SbCoS3 (P4mm)

SbCoS3 was modelled from SbCoO3 (P4mm; itself made from BiCoO3 by substitution) by replacing O by S.

Method
Structure relaxed by PBEsol in the program Quantum ESPRESSO. Also run on that structure: local-orbital PBE+U (GPAW; U = 3.3 eV on Co 3d). Relaxed separately: the machine-learned potential PET-OMAD-S and revPBE (VASP).

Computing times, on virtual CPUs of a shared server
Method | k-points | One run
PBEsol (Quantum ESPRESSO) | 8×8×7 | 94 s on 2 CPUs
revPBE (VASP) | 8×8×7 | not given
PBE+U (GPAW) | 8×8×7 | not given
PET-OMAD-S | n/a | under 1 s on 1 CPU
One run is the wall time to compute the 5-atom cell from scratch, at fixed geometry with those k-points, plus any analysis of its bands, orbitals and charges, which differs between methods.

A machine-learned potential finds that this structure, once disturbed, distorts and gains at least 37 meV per atom. The density of states is a broadened average over interpolated bands, and can be 20% or more from the value at the Fermi level itself. The properties listed below are for a state with no moment on Co. The formation energy's elemental references include the S8 molecule.

Properties
Property | Method and value
Formation energy (eV/atom) | PBEsol gives −0.174, revPBE gives 0.006
Volume per atom (Å³) | PBEsol gives 18.60, PET-OMAD-S gives 18.49, revPBE gives 20.44
Density of states at E_F (states/eV per atom) | PBEsol gives 0.73, PBE+U gives 0.38, revPBE gives 0.77

It has no band gap in PBEsol, and the states at the Fermi level are mainly S p and Co d.

Stability
At 0 K, PET-OMAD-S finds it unstable, with imaginary vibration at the zone centre (down to 44i cm⁻¹).

Structure
The crystal is tetragonal (P4mm). Its primitive cell in extended XYZ format, in Å:
5
Lattice="4.183 0 0 0 4.183 0 0 0 5.3148" pbc="T T T"
S 2.092 0 3.784
S 2.092 2.092 1
S 0 2.092 3.784
Co 2.092 2.092 3.14
Sb 0 0 0.137